Relaxed structures: NiCoSi4

In NiCoSi4, one Ni atom in 4 was replaced by Cu, Pt or Au. All runs used one cell of 24 atoms, in which the atoms and the lattice relaxed.

Cu substituting for Ni in NiCoSi4 (R-3m), 1 in 4, relaxed in PBE (VASP):
{"group": "R-3m", "cell": {"a": 7.639, "c": 18.757}, "sites": [["Co", "3b", 0, 0, 0.5], ["Co", "9d", 0, 0.5, 0.5], ["Cu", "3a", 0, 0, 0], ["Ni", "9e", 0, 0.5, 0], ["Si", "6c", 0, 0, 0.1293], ["Si", "6c", 0, 0, 0.3776], ["Si", "18h", 0.0015, 0.5007, 0.1271], ["Si", "18h", 0.0065, 0.5033, 0.3779]]}

Pt substituting for Ni in NiCoSi4 (R-3m), 1 in 4, relaxed in PBE (VASP):
{"group": "R-3m", "cell": {"a": 7.682, "c": 18.888}, "sites": [["Co", "3b", 0, 0, 0.5], ["Co", "9d", 0, 0.5, 0.5], ["Ni", "9e", 0, 0.5, 0], ["Pt", "3a", 0, 0, 0], ["Si", "6c", 0, 0, 0.1313], ["Si", "6c", 0, 0, 0.3775], ["Si", "18h", 0.0013, 0.5006, 0.1271], ["Si", "18h", 0.0134, 0.5067, 0.3789]]}

Au substituting for Ni in NiCoSi4 (R-3m), 1 in 4, relaxed in PBE (VASP):
{"group": "R-3m", "cell": {"a": 7.708, "c": 18.972}, "sites": [["Au", "3a", 0, 0, 0], ["Co", "3b", 0, 0, 0.5], ["Co", "9d", 0, 0.5, 0.5], ["Ni", "9e", 0, 0.5, 0], ["Si", "6c", 0, 0, 0.1335], ["Si", "6c", 0, 0, 0.378], ["Si", "18h", 0.0026, 0.5013, 0.1274], ["Si", "18h", 0.0194, 0.5097, 0.3797]]}
